Monoclinic WSnTe4 from first principles

This crystal was modelled from WSnSe4 (Cm; itself made from WS2 by substitution) by replacing Se by Te.

How was it computed?
Structure relaxed by r2SCAN+rVV10 in our DFT code. Also run on that structure: the hybrid HSE06 (our DFT code) and the hybrid HSE12+SOC (our DFT code). Relaxed separately: rVV10 (our DFT code).

Computing times, on virtual CPUs of a shared AMD EPYC server
Method | k-points | One run
r2SCAN+rVV10 (our DFT code) | 10×5×10 | 3.9 min on 1 CPU
r2SCAN+rVV10 (VASP) | 10×5×10 | not given
rVV10 (our DFT code) | 10×5×10 | 2.4 min on 1 CPU
r2SCAN (our DFT code) | 10×5×10 | 2.2 min on 1 CPU
HSE06 (our DFT code) | 8×4×8 | 2.1 min on 6 CPUs
HSE12+SOC (our DFT code) | 8×4×8 | 9 min on 16 CPUs
One run is the wall time to compute the 6-atom cell from scratch, at fixed geometry with those k-points, plus any analysis of its bands, orbitals and charges, which differs between methods.

HSE06 tends to make a metal's bands too wide and its moments too large, so a GGA is often nearer to measurement. HSE12+SOC tends to make a metal's bands too wide and its moments too large, so a GGA is often nearer to measurement. HSE12 is a refit of the screened hybrid HSE06, with more exact exchange. The density of states is a broadened average over interpolated bands, and can be 20% or more from the value at the Fermi level itself.

What does the calculation predict?
Method | Formation energy (eV/atom) | Volume per atom (Å³) | Density of states at E_F (states/eV per atom)
r2SCAN+rVV10 | 0.065 | 28.81 | 0.48
HSE06 | n/a | n/a | 0.37
rVV10 | 0.103 | 30.49 | 0.59
HSE12+SOC | n/a | n/a | 0.34

It has no band gap in r2SCAN+rVV10, and the states at the Fermi level are mainly Te p and W d. It has none in HSE06 or HSE12+SOC either.

What is known of its stability?
In r2SCAN+rVV10 it is unstable against its elements.

Where are the atoms?
data_WSnTe4
_symmetry_space_group_name_H-M 'Cm'
_symmetry_Int_Tables_number 8
_cell_length_a 13.162
_cell_length_b 3.694
_cell_length_c 7.267
_cell_angle_alpha 90
_cell_angle_beta 101.92
_cell_angle_gamma 90
loop_
_atom_site_label
_atom_site_fract_x
_atom_site_fract_y
_atom_site_fract_z
Te1 0.1412 0 0.7657
Te2 0.862 0 0.6534
Te3 0.6331 0 0.1831
Te4 0.3666 0 0.0933
Sn1 0.5083 0 0.4852
W1 0.995 0 0.9879